Computed properties of Ag2LiAsTeSe3 (P1)

Ag2LiAsTeSe3 was modelled from Ag2CuAsSe4 (I-4) by replacing Cu by Li, then replacing 25% of the Se by Te in an ordered pattern.

Structure relaxed by r2SCAN in our DFT code. Relaxed separately: the hybrid HSE06 (our DFT code), PBEsol (our DFT code) and the hybrid HISS+SOC (our DFT code).

Computing times, on virtual CPUs of a shared AMD EPYC server
Method | k-points | One run
r2SCAN (our DFT code) | 6×6×6 | 2.5 min on 2 CPUs
PBEsol (our DFT code) | 6×6×6 | 3.1 min on 1 CPU
r2SCAN+D3(BJ) (VASP) | 6×6×6 | not given
HSE06 (our DFT code) | 3×3×3 | 2.1 min on 1 CPU
HISS+SOC (our DFT code) | 3×3×3 | 3.6 min on 8 CPUs
One run is the wall time to compute the 8-atom cell from scratch, at fixed geometry with those k-points, plus any analysis of its bands, orbitals and charges, which differs between methods. Semilocal runs correct the energies, forces and stresses of HSE06 (our DFT code) and HISS+SOC (our DFT code) for a coarse k-mesh, and a single run's time leaves them out.

HISS is a doubly range-separated hybrid on PBE, with exact exchange only at middle range. The HSE06 k-mesh is coarse, which can put its gap about 0.1 eV off.

Band gap (eV): r2SCAN gives 0.67, HSE06 gives 1.24, PBEsol gives 0.29, HISS+SOC gives 1.56
Formation energy (eV/atom): r2SCAN gives −0.311, HSE06 gives −0.341, PBEsol gives −0.212
Volume per atom (Å³): r2SCAN gives 26.12, HSE06 gives 26.55, PBEsol gives 24.50, HISS+SOC gives 26.36
Bulk modulus (GPa): PBEsol gives 25
Harmonic-mean electron mass (m_e): r2SCAN gives 0.162, HSE06 gives 0.183, HISS+SOC gives 0.204
Harmonic-mean hole mass (m_e): HSE06 gives 0.32, HISS+SOC gives 0.34
Shear modulus (GPa): PBEsol gives 8

In r2SCAN the gap is direct.

At 0 K, r2SCAN finds no imaginary vibration at the zone centre.

The crystal is triclinic (P1). Its primitive cell in extended XYZ format, in Å:
8
Lattice="-2.9838 3.1236 5.7079 2.9963 -3.0017 5.6577 2.9938 3.0145 -5.6497" pbc="T T T"
Li 2.66 3.315 -0.162
As 0.117 3.144 2.909
Te 1.531 -1.145 6.942
Se 1.713 1.231 -1.284
Se 1.477 4.595 1.66
Se 1.359 1.577 4.162
Ag 2.845 2.945 5.773
Ag 3.323 -0.041 2.897

Li has 3 Se at 2.50 to 2.55 and 1 Te at 2.77 Å; Ag has 3 Se at 2.58 to 2.84 and 1 Te at 2.72 to 2.77 Å.